Relaxed structures: Sc2PbSnO6

Shear strain was applied to Sc2PbSnO6 between [1-100] and [11-20]. The strain is the decrease of the right angle between them, in hundredths of a radian. Indices refer to the conventional cell of the ordered crystal (R3). Only the atoms relaxed in the strained cells.

Sc2PbSnO6 (R3), +2.25% shear strain between [1-100] and [11-20], relaxed in PBEsol (VASP):
10
Lattice="-1.5667 2.7495 -4.8891 3.1956 0.036 -4.8891 -1.6289 -2.7854 -4.8891" pbc="T T T"
Sn 0.004 0.004 -14.445
Sc 0.005 -0.005 -11.406
O 1.978 -1.26 -8.081
O -2.11 -1.11 -8.08
O 0.153 2.379 -8.076
Pb -0.012 0.013 -7.557
O 0.014 -1.812 -5.515
O -1.577 0.851 -5.517
O 1.547 0.951 -5.526
Sc -0.001 -0.011 -4.212

Sc2PbSnO6 (R3), +4.5% shear strain between [1-100] and [11-20], relaxed in PBEsol (VASP):
10
Lattice="-1.5355 2.7315 -4.8891 3.1956 0.0719 -4.8891 -1.6601 -2.8034 -4.8891" pbc="T T T"
Sn 0.007 0.008 -14.444
Sc 0.009 -0.01 -11.406
O 1.963 -1.235 -8.083
O -2.11 -1.136 -8.081
O 0.189 2.389 -8.073
Pb -0.024 0.026 -7.555
O -0.012 -1.818 -5.511
O -1.57 0.832 -5.514
O 1.549 0.965 -5.534
Sc -0.001 -0.022 -4.212

Sc2PbSnO6 (R3), +6.75% shear strain between [1-100] and [11-20], relaxed in PBEsol (VASP):
10
Lattice="-1.5044 2.7135 -4.8891 3.1956 0.1079 -4.8891 -1.6912 -2.8214 -4.8891" pbc="T T T"
Sn 0.01 0.011 -14.444
Sc 0.013 -0.015 -11.407
O -2.11 -1.162 -8.083
O 1.948 -1.21 -8.085
O 0.226 2.398 -8.071
Pb -0.035 0.039 -7.552
O -0.039 -1.823 -5.509
O -1.563 0.814 -5.511
O 1.552 0.98 -5.542
Sc -0.002 -0.033 -4.211
